Relaxed structures: GaAl5N6

One point defect at a time was put into GaAl5N6: N vacancy (site 4 of 4); H interstitial. The perfect cell has 48 atoms. Its lattice was held, and the atoms relaxed.

A neutral N vacancy (site 4 of 4) in GaAl5N6 (R3), 48-atom cell, spin-polarized, relaxed in PBE (VASP):
{"group": "R3", "cell": {"a": 10.885, "c": 15.182}, "sites": [["Al", "3a", 0, 0, 0.1671], ["Al", "3a", 0, 0, 0.5014], ["Al", "9b", 0.0002, 0.8335, 0.3337], ["Al", "9b", 0.0007, 0.3351, 0.3333], ["Al", "9b", 0.0013, 0.836, 0.6644], ["Al", "9b", 0.0017, 0.5014, 0.5016], ["Al", "9b", 0.167, 0.6681, 0.6677], ["Al", "9b", 0.1679, 0.3359, 0.4991], ["Ga", "3a", 0, 0, 0.8282], ["Ga", "9b", 0.0008, 0.5, 0.833], ["N", "3a", 0, 0, 0.0409], ["N", "3a", 0, 0, 0.3744], ["N", "9b", 0.0002, 0.4994, 0.7036], ["N", "9b", 0.0032, 0.5016, 0.3751], ["N", "9b", 0.0048, 0.3375, 0.541], ["N", "9b", 0.0052, 0.8366, 0.5388], ["N", "9b", 0.1617, 0.6676, 0.5433], ["N", "9b", 0.1664, 0.1621, 0.2079], ["N", "9b", 0.1683, 0.8315, 0.3723]]}

A neutral H interstitial in GaAl5N6 (R3), 48-atom cell, spin-polarized, relaxed in PBE (VASP):
49
Lattice="0 -6.2842 -5.0608 -5.4423 3.1421 -5.0608 5.4423 3.1421 -5.0608" pbc="T T T"
N -0.034 0.008 -14.587
Al 0.06 -0.041 -12.68
N 1.826 -0.068 -12.073
N -0.957 -1.495 -12.029
N -0.414 1.571 -11.856
Al 1.75 0.016 -10.18
Al -0.935 -1.557 -10.12
Al 4.483 -1.567 -10.11
Al -0.858 1.573 -10.03
N 2.616 -1.58 -9.677
N -2.756 -1.562 -9.582
N -2.721 1.576 -9.559
N -0.05 -3.152 -9.538
N -0.024 -0.024 -9.462
N 2.681 1.56 -9.544
N -0.011 3.185 -9.529
Ga 2.374 -1.577 -7.741
Al 2.685 -4.693 -7.596
Al -0.094 -3.176 -7.614
Ga -2.751 -1.562 -7.611
Al -0.078 0.011 -7.566
Al -5.372 0.054 -7.584
Al 2.687 1.541 -7.626
Al -2.727 1.609 -7.625
Ga -0.021 3.167 -7.583
Al 2.708 4.676 -7.593
H 4.011 -1.569 -7.174
N -0.966 -4.706 -6.963
N 1.663 -3.227 -6.979
N -0.901 -1.588 -6.971
N -3.597 0.092 -6.98
N 1.69 0.081 -6.967
N 4.478 1.515 -6.973
N -0.968 1.566 -6.981
N -3.607 3.147 -6.984
N 1.835 3.108 -7.002
Al 1.772 -3.136 -5.08
Al -0.943 -1.59 -5.063
Al -3.642 0.016 -5.069
Al 1.789 0.003 -5.072
Al -0.955 1.566 -5.073
Al 4.492 1.578 -5.061
Al -3.652 3.137 -5.071
Al 1.758 3.104 -5.11
N -0.035 -0.01 -4.51
N 2.685 1.571 -4.452
N -0.034 -3.145 -4.428
N -2.747 1.572 -4.446
Ga -0.027 -0.005 -2.538
